Monoclinic Pd3Ni5Si8 from first principles

The starting structure is that of NiSi (Pnma), with 3/8 of the Ni replaced by Pd in one ordered arrangement.

VASP relaxed the cell in PBE, with PBE PAW potentials (Si, Ni, Pd), a 450 eV cutoff, Gaussian smearing of 0.1 eV. A copy was also relaxed with the machine-learned potential MACE-MPA-0.

Computing times, on virtual CPUs of a shared server
Method | k-points | One run
PBE (VASP) | 4×9×4 | 3 min on 6 CPUs
MACE-MPA-0 | n/a | under 1 s on 1 CPU
One run is the wall time to compute the 16-atom cell from scratch, at fixed geometry with those k-points, plus any analysis of its bands, orbitals and charges, which differs between methods.

The density of states is a broadened average over interpolated bands, and can be 20% or more from the value at the Fermi level itself. The properties listed below are for a state with no moment on Ni.

The crystal is monoclinic (Pm). Its primitive cell in POSCAR format:
Pd3Ni5Si8
1.0
-0.7133 7.8816 0
0 0 3.4096
7.9431 0 0
Si Ni Pd
8 5 3
Direct
0.1203 0.5 0.7005
0.8909 0 0.3127
0.7075 0.5 0.6217
0.2889 0 0.3818
0.6092 0.5 0.1968
0.3658 0 0.7942
0.2097 0.5 0.1215
0.8115 0 0.8662
0.9147 0 0.6004
0.0929 0.5 0.4079
0.3955 0.5 0.592
0.4016 0 0.0967
0.1035 0 0.9055
0.5939 0 0.4108
0.5865 0.5 0.8982
0.9076 0.5 0.0932

Property | Method and value
Formation energy (eV/atom) | PBE gives −0.486, MACE-MPA-0 gives −0.499
Volume per atom (Å³) | PBE gives 13.34, MACE-MPA-0 gives 13.12
Bulk modulus (GPa) | MACE-MPA-0 gives 157
Density of states within 0.4 eV of E_F (states/eV per atom) | PBE gives 0.30

It has no band gap in PBE.

At 0 K, MACE-MPA-0 finds no imaginary vibration in a supercell of 64 atoms.